Relaxed structures: TiWCoPt

In TiWCoPt, one Ti atom in 8 was replaced by Sc or Ta. All runs used one cell of 32 atoms, in which the atoms and the lattice relaxed.

TiWCoPt (Pmmm), relaxed in HSEsol:
{"group": "Pmmm", "cell": {"a": 3.657, "b": 3.829, "c": 3.88}, "sites": [["Co", "1g", 0, 0.5, 0.5], ["Pt", "1f", 0.5, 0.5, 0], ["Ti", "1a", 0, 0, 0], ["W", "1d", 0.5, 0, 0.5]]}

Sc substituting for Ti in TiWCoPt (Pmmm), 1 in 8, relaxed in r2SCAN:
{"group": "Fmmm", "cell": {"a": 7.94, "b": 14.757, "c": 15.424}, "sites": [["Co", "16j", 0.25, 0.25, 0.1249], ["Co", "16n", 0.2467, 0, 0.3734], ["Pt", "16m", 0, 0.125, 0.3746], ["Pt", "16m", 0, 0.1264, 0.1257], ["Sc", "4a", 0, 0, 0], ["Ti", "4b", 0, 0, 0.5], ["Ti", "8c", 0, 0.25, 0.25], ["Ti", "8h", 0, 0.2494, 0], ["Ti", "8i", 0, 0, 0.249], ["W", "16k", 0.25, 0.1236, 0.25], ["W", "16o", 0.2454, 0.1316, 0.5]]}

Sc substituting for Ti in TiWCoPt (Pmmm), 1 in 8, relaxed in PBEsol:
{"group": "Fmmm", "cell": {"a": 7.888, "b": 14.686, "c": 15.349}, "sites": [["Co", "16j", 0.25, 0.25, 0.1249], ["Co", "16n", 0.2467, 0, 0.3733], ["Pt", "16m", 0, 0.1251, 0.3747], ["Pt", "16m", 0, 0.1263, 0.1259], ["Sc", "4a", 0, 0, 0], ["Ti", "4b", 0, 0, 0.5], ["Ti", "8c", 0, 0.25, 0.25], ["Ti", "8h", 0, 0.2492, 0], ["Ti", "8i", 0, 0, 0.2491], ["W", "16k", 0.25, 0.1236, 0.25], ["W", "16o", 0.2457, 0.1313, 0.5]]}

Sc substituting for Ti in TiWCoPt (Pmmm), 1 in 8, relaxed in HSE06:
{"group": "Fmmm", "cell": {"a": 7.847, "b": 14.856, "c": 15.406}, "sites": [["Co", "16j", 0.25, 0.25, 0.1251], ["Co", "16n", 0.2469, 0, 0.374], ["Pt", "16m", 0, 0.1248, 0.3745], ["Pt", "16m", 0, 0.1266, 0.1256], ["Sc", "4a", 0, 0, 0], ["Ti", "4b", 0, 0, 0.5], ["Ti", "8c", 0, 0.25, 0.25], ["Ti", "8h", 0, 0.2494, 0], ["Ti", "8i", 0, 0, 0.2485], ["W", "16k", 0.25, 0.1237, 0.25], ["W", "16o", 0.2447, 0.1318, 0.5]]}

Sc substituting for Ti in TiWCoPt (Pmmm), 1 in 8, relaxed in HSEsol:
{"group": "Fmmm", "cell": {"a": 7.788, "b": 14.728, "c": 15.293}, "sites": [["Co", "16j", 0.25, 0.25, 0.1251], ["Co", "16n", 0.2469, 0, 0.3738], ["Pt", "16m", 0, 0.1248, 0.3745], ["Pt", "16m", 0, 0.1266, 0.1256], ["Sc", "4a", 0, 0, 0], ["Ti", "4b", 0, 0, 0.5], ["Ti", "8c", 0, 0.25, 0.25], ["Ti", "8h", 0, 0.2495, 0], ["Ti", "8i", 0, 0, 0.2485], ["W", "16k", 0.25, 0.1237, 0.25], ["W", "16o", 0.2451, 0.1317, 0.5]]}

Ta substituting for Ti in TiWCoPt (Pmmm), 1 in 8, relaxed in r2SCAN:
{"group": "Fmmm", "cell": {"a": 7.875, "b": 14.759, "c": 15.495}, "sites": [["Co", "16j", 0.25, 0.25, 0.1252], ["Co", "16n", 0.25, 0, 0.3745], ["Pt", "16m", 0, 0.1251, 0.3751], ["Pt", "16m", 0, 0.1258, 0.1261], ["Ta", "4a", 0, 0, 0], ["Ti", "4b", 0, 0, 0.5], ["Ti", "8c", 0, 0.25, 0.25], ["Ti", "8h", 0, 0.2492, 0], ["Ti", "8i", 0, 0, 0.2505], ["W", "16k", 0.25, 0.1248, 0.25], ["W", "16o", 0.2485, 0.1262, 0.5]]}

Ta substituting for Ti in TiWCoPt (Pmmm), 1 in 8, relaxed in PBEsol:
{"group": "Fmmm", "cell": {"a": 7.829, "b": 14.7, "c": 15.408}, "sites": [["Co", "16j", 0.25, 0.25, 0.1252], ["Co", "16n", 0.2499, 0, 0.3746], ["Pt", "16m", 0, 0.1251, 0.375], ["Pt", "16m", 0, 0.1259, 0.1262], ["Ta", "4a", 0, 0, 0], ["Ti", "4b", 0, 0, 0.5], ["Ti", "8c", 0, 0.25, 0.25], ["Ti", "8h", 0, 0.2492, 0], ["Ti", "8i", 0, 0, 0.2504], ["W", "16k", 0.25, 0.1247, 0.25], ["W", "16o", 0.2484, 0.1264, 0.5]]}

Ta substituting for Ti in TiWCoPt (Pmmm), 1 in 8, relaxed in HSE06:
{"group": "Fmmm", "cell": {"a": 7.804, "b": 14.812, "c": 15.478}, "sites": [["Co", "16j", 0.25, 0.25, 0.1253], ["Co", "16n", 0.2499, 0, 0.3744], ["Pt", "16m", 0, 0.1251, 0.375], ["Pt", "16m", 0, 0.1257, 0.126], ["Ta", "4a", 0, 0, 0], ["Ti", "4b", 0, 0, 0.5], ["Ti", "8c", 0, 0.25, 0.25], ["Ti", "8h", 0, 0.2491, 0], ["Ti", "8i", 0, 0, 0.2507], ["W", "16k", 0.25, 0.1248, 0.25], ["W", "16o", 0.2481, 0.1261, 0.5]]}

Ta substituting for Ti in TiWCoPt (Pmmm), 1 in 8, relaxed in HSEsol:
{"group": "Fmmm", "cell": {"a": 7.743, "b": 14.696, "c": 15.364}, "sites": [["Co", "16j", 0.25, 0.25, 0.1254], ["Co", "16n", 0.2499, 0, 0.3744], ["Pt", "16m", 0, 0.125, 0.375], ["Pt", "16m", 0, 0.1258, 0.126], ["Ta", "4a", 0, 0, 0], ["Ti", "4b", 0, 0, 0.5], ["Ti", "8c", 0, 0.25, 0.25], ["Ti", "8h", 0, 0.2491, 0], ["Ti", "8i", 0, 0, 0.2506], ["W", "16k", 0.25, 0.1248, 0.25], ["W", "16o", 0.2481, 0.1263, 0.5]]}
